Orthorhombic Ru3CuPtNi7 from first principles

This crystal was built from Fe3CoPtNi7 (Pmmm; itself made from Ni3Fe by substitution) by replacing Co by Cu, then replacing Fe by Ru.

Structure relaxed by PBEsol in our DFT code. Relaxed separately: the hybrid HSE06 (our DFT code), the machine-learned potential PET-OMat-S and BEEF-vdW (VASP).

Computing times, on virtual CPUs of a shared AMD EPYC server
Method | k-points | One run
PBEsol (our DFT code) | 10×10×3 | 62 s on 1 CPU
BEEF-vdW (VASP) | 10×10×3 | not given
r2SCAN (VASP) | 10×10×3 | not given
HSE06 (our DFT code) | 10×10×3 | 72 s on 12 CPUs
PET-OMat-S | n/a | under 1 s on 1 CPU
PBEsol+DMFT (w2dynamics) | 10×10×4 | not given
One run is the wall time to compute the 12-atom cell from scratch, at fixed geometry with those k-points, plus any analysis of its bands, orbitals and charges, which differs between methods. DMFT's k-points and times are for primitive cells, which can have fewer atoms, and one run covers its bands and all the iterations of its loop.

The properties listed below are for a state with no moment on Ni. HSE06 tends to make a metal's bands too wide and its moments too large, so a GGA is often nearer to measurement. BEEF-vdW is a GGA with nonlocal correlation for dispersion forces, fitted with surface chemistry in mind. The density of states is a broadened average over interpolated bands, and can be 20% or more from the value at the Fermi level itself.

Property | PBEsol | HSE06 | PET-OMat-S | BEEF-vdW
Formation energy (eV/atom) | 0.159 | 0.347 | 0.156 | 0.157
Volume per atom (Å³) | 11.66 | 11.74 | 12.14 | 12.34
Bulk modulus (GPa) | 258 | n/a | 206 | n/a
Density of states within 0.4 eV of E_F (states/eV per atom) | 1.69 | 0.95 | n/a | 1.82
Shear modulus (GPa) | 102 | n/a | 81 | n/a
Debye temperature from elasticity (K) | 437 | n/a | 391 | n/a
Highest phonon at Γ (cm⁻¹) | 263 | n/a | 244 | n/a

It has no band gap in PBEsol, and the states at the Fermi level are mainly Ni d and Ru d. It has none in HSE06 either. Dynamical mean-field theory (PBEsol+DMFT in w2dynamics; U = 9.4 eV and J = 0.98 eV on Cu d; U = 8.5 eV and J = 0.93 eV on Ni d; U = 4.7 eV and J = 0.62 eV on Ru d) describes the paramagnet at 600 K. Such results depend on U and J. The paramagnet is a Fermi liquid. It has a mass enhancement of 1.6 and no large unscreened d moment.

At 0 K, PBEsol finds no imaginary vibration at the zone centre. In PBEsol it is unstable against its elements.

The crystal is orthorhombic (Pmmm). Its primitive cell in POSCAR format:
Ru3CuPtNi7
1.0
-3.5633 0 0
0 -3.6213 0
0 0 10.8392
Ru Cu Ni Pt
3 1 7 1
Direct
0 0 0
0 0 0.6798
0 0 0.3202
0.5 0 0.5
0 0.5 0.8397
0.5 0 0.8375
0.5 0.5 0
0.5 0.5 0.6764
0 0.5 0.1603
0.5 0 0.1625
0.5 0.5 0.3236
0 0.5 0.5